Relaxed structures: LaYS2

In LaYS2, every Y atom was replaced by Sc or Lu. Each began in the structure of LaYS2, and the atoms and the lattice relaxed within its symmetry.

LaYS2 (P4/mmm), relaxed in SOGGA11 (VASP):
{"group": "P4/mmm", "cell": {"a": 3.997, "c": 5.642}, "sites": [["La", "1a", 0, 0, 0], ["S", "1b", 0, 0, 0.5], ["S", "1c", 0.5, 0.5, 0], ["Y", "1d", 0.5, 0.5, 0.5]]}

LaYS2 (P4/mmm), relaxed in rev-vdW-DF2 (VASP):
{"group": "P4/mmm", "cell": {"a": 4.027, "c": 5.683}, "sites": [["La", "1a", 0, 0, 0], ["S", "1b", 0, 0, 0.5], ["S", "1c", 0.5, 0.5, 0], ["Y", "1d", 0.5, 0.5, 0.5]]}

LaYS2 (P4/mmm), relaxed in r2SCAN+rVV10 (VASP):
{"group": "P4/mmm", "cell": {"a": 4.035, "c": 5.696}, "sites": [["La", "1a", 0, 0, 0], ["S", "1b", 0, 0, 0.5], ["S", "1c", 0.5, 0.5, 0], ["Y", "1d", 0.5, 0.5, 0.5]]}

LaYS2 (P4/mmm), relaxed in HSE06 (our DFT code):
{"group": "P4/mmm", "cell": {"a": 4.03, "c": 5.697}, "sites": [["La", "1a", 0, 0, 0], ["S", "1b", 0, 0, 0.5], ["S", "1c", 0.5, 0.5, 0], ["Y", "1d", 0.5, 0.5, 0.5]]}

LaYS2 (P4/mmm), relaxed in HISS (our DFT code):
{"group": "P4/mmm", "cell": {"a": 4.031, "c": 5.699}, "sites": [["La", "1a", 0, 0, 0], ["S", "1b", 0, 0, 0.5], ["S", "1c", 0.5, 0.5, 0], ["Y", "1d", 0.5, 0.5, 0.5]]}

LaScS2 (P4/mmm), relaxed in PBEsol (our DFT code):
{"group": "P4/mmm", "cell": {"a": 3.931, "c": 5.539}, "sites": [["La", "1a", 0, 0, 0], ["S", "1b", 0, 0, 0.5], ["S", "1c", 0.5, 0.5, 0], ["Sc", "1d", 0.5, 0.5, 0.5]]}

LaScS2 (P4/mmm), relaxed in SOGGA11 (VASP):
{"group": "P4/mmm", "cell": {"a": 3.923, "c": 5.533}, "sites": [["La", "1a", 0, 0, 0], ["S", "1b", 0, 0, 0.5], ["S", "1c", 0.5, 0.5, 0], ["Sc", "1d", 0.5, 0.5, 0.5]]}

LaScS2 (P4/mmm), relaxed in rev-vdW-DF2 (VASP):
{"group": "P4/mmm", "cell": {"a": 3.963, "c": 5.584}, "sites": [["La", "1a", 0, 0, 0], ["S", "1b", 0, 0, 0.5], ["S", "1c", 0.5, 0.5, 0], ["Sc", "1d", 0.5, 0.5, 0.5]]}

LaScS2 (P4/mmm), relaxed in r2SCAN+rVV10 (VASP):
{"group": "P4/mmm", "cell": {"a": 3.97, "c": 5.595}, "sites": [["La", "1a", 0, 0, 0], ["S", "1b", 0, 0, 0.5], ["S", "1c", 0.5, 0.5, 0], ["Sc", "1d", 0.5, 0.5, 0.5]]}

LaScS2 (P4/mmm), relaxed in HSE06 (our DFT code):
{"group": "P4/mmm", "cell": {"a": 3.962, "c": 5.589}, "sites": [["La", "1a", 0, 0, 0], ["S", "1b", 0, 0, 0.5], ["S", "1c", 0.5, 0.5, 0], ["Sc", "1d", 0.5, 0.5, 0.5]]}

LaScS2 (P4/mmm), relaxed in HISS (our DFT code):
{"group": "P4/mmm", "cell": {"a": 3.962, "c": 5.588}, "sites": [["La", "1a", 0, 0, 0], ["S", "1b", 0, 0, 0.5], ["S", "1c", 0.5, 0.5, 0], ["Sc", "1d", 0.5, 0.5, 0.5]]}

LaLuS2 (P4/mmm), relaxed in SOGGA11 (VASP):
{"group": "P4/mmm", "cell": {"a": 3.966, "c": 5.598}, "sites": [["La", "1a", 0, 0, 0], ["Lu", "1d", 0.5, 0.5, 0.5], ["S", "1b", 0, 0, 0.5], ["S", "1c", 0.5, 0.5, 0]]}

LaLuS2 (P4/mmm), relaxed in rev-vdW-DF2 (VASP):
{"group": "P4/mmm", "cell": {"a": 3.987, "c": 5.624}, "sites": [["La", "1a", 0, 0, 0], ["Lu", "1d", 0.5, 0.5, 0.5], ["S", "1b", 0, 0, 0.5], ["S", "1c", 0.5, 0.5, 0]]}

LaLuS2 (P4/mmm), relaxed in HSE06 (our DFT code):
{"group": "P4/mmm", "cell": {"a": 3.994, "c": 5.645}, "sites": [["La", "1a", 0, 0, 0], ["Lu", "1d", 0.5, 0.5, 0.5], ["S", "1b", 0, 0, 0.5], ["S", "1c", 0.5, 0.5, 0]]}

LaLuS2 (P4/mmm), relaxed in HISS (our DFT code):
{"group": "P4/mmm", "cell": {"a": 3.993, "c": 5.644}, "sites": [["La", "1a", 0, 0, 0], ["Lu", "1d", 0.5, 0.5, 0.5], ["S", "1b", 0, 0, 0.5], ["S", "1c", 0.5, 0.5, 0]]}

LaScS2 (P4/mmm), held on the lattice of LaYS2, relaxed in r2SCAN (our DFT code):
{"group": "P4/mmm", "cell": {"a": 4.051, "c": 5.716}, "sites": [["La", "1a", 0, 0, 0], ["S", "1b", 0, 0, 0.5], ["S", "1c", 0.5, 0.5, 0], ["Sc", "1d", 0.5, 0.5, 0.5]]}

LaScS2 (P4/mmm), held on the lattice of LaYS2, relaxed in PBEsol (our DFT code):
{"group": "P4/mmm", "cell": {"a": 3.997, "c": 5.641}, "sites": [["La", "1a", 0, 0, 0], ["S", "1b", 0, 0, 0.5], ["S", "1c", 0.5, 0.5, 0], ["Sc", "1d", 0.5, 0.5, 0.5]]}

LaScS2 (P4/mmm), held on the lattice of LaYS2, relaxed in SOGGA11 (VASP):
{"group": "P4/mmm", "cell": {"a": 3.996, "c": 5.641}, "sites": [["La", "1a", 0, 0, 0], ["S", "1b", 0, 0, 0.5], ["S", "1c", 0.5, 0.5, 0], ["Sc", "1d", 0.5, 0.5, 0.5]]}

LaScS2 (P4/mmm), held on the lattice of LaYS2, relaxed in rev-vdW-DF2 (VASP):
{"group": "P4/mmm", "cell": {"a": 4.027, "c": 5.683}, "sites": [["La", "1a", 0, 0, 0], ["S", "1b", 0, 0, 0.5], ["S", "1c", 0.5, 0.5, 0], ["Sc", "1d", 0.5, 0.5, 0.5]]}

LaScS2 (P4/mmm), held on the lattice of LaYS2, relaxed in r2SCAN+rVV10 (VASP):
{"group": "P4/mmm", "cell": {"a": 4.035, "c": 5.696}, "sites": [["La", "1a", 0, 0, 0], ["S", "1b", 0, 0, 0.5], ["S", "1c", 0.5, 0.5, 0], ["Sc", "1d", 0.5, 0.5, 0.5]]}

LaScS2 (P4/mmm), held on the lattice of LaYS2, relaxed in HSE06 (our DFT code):
{"group": "P4/mmm", "cell": {"a": 4.03, "c": 5.697}, "sites": [["La", "1a", 0, 0, 0], ["S", "1b", 0, 0, 0.5], ["S", "1c", 0.5, 0.5, 0], ["Sc", "1d", 0.5, 0.5, 0.5]]}

LaScS2 (P4/mmm), held on the lattice of LaYS2, relaxed in HISS (our DFT code):
{"group": "P4/mmm", "cell": {"a": 4.031, "c": 5.699}, "sites": [["La", "1a", 0, 0, 0], ["S", "1b", 0, 0, 0.5], ["S", "1c", 0.5, 0.5, 0], ["Sc", "1d", 0.5, 0.5, 0.5]]}
